Relaxed structures: InGaAs2

Biaxial strain was applied to InGaAs2 in the (0001) plane. Positive strain is tensile. Indices refer to the conventional cell of the ordered crystal (R3m). On the cubic axes of the simpler crystal in which Ga and In aren't told apart, (0001) is of the type {111}. The atoms and the rest of the lattice relaxed, so that the only stress is the imposed one.

InGaAs2 (R3m), +1.5% biaxial strain in the (0001) plane, relaxed in PBEsol (VASP):
{"group": "R3m", "cell": {"a": 4.218, "c": 20.257}, "sites": [["As", "3a", 0, 0, 0.3699], ["As", "3a", 0, 0, 0.8795], ["Ga", "3a", 0, 0, 0.0004], ["In", "3a", 0, 0, 0.5001]]}

InGaAs2 (R3m), +3% biaxial strain in the (0001) plane, relaxed in PBEsol (VASP):
{"group": "R3m", "cell": {"a": 4.28, "c": 20.101}, "sites": [["As", "3a", 0, 0, 0.3695], ["As", "3a", 0, 0, 0.8788], ["Ga", "3a", 0, 0, 0.0008], ["In", "3a", 0, 0, 0.5009]]}

InGaAs2 (R3m), +4.5% biaxial strain in the (0001) plane, relaxed in PBEsol (VASP):
{"group": "R3m", "cell": {"a": 4.342, "c": 19.953}, "sites": [["As", "3a", 0, 0, 0.1219], ["As", "3a", 0, 0, 0.6309], ["Ga", "3a", 0, 0, 0.9989], ["In", "3a", 0, 0, 0.4984]]}

InGaAs2 (R3m), +4.5% biaxial strain in the (0001) plane, other dimensions held, relaxed in PBEsol (VASP):
{"group": "R3m", "cell": {"a": 4.342, "c": 20.427}, "sites": [["As", "3a", 0, 0, 0.1212], ["As", "3a", 0, 0, 0.6301], ["Ga", "3a", 0, 0, 0.9996], ["In", "3a", 0, 0, 0.499]]}
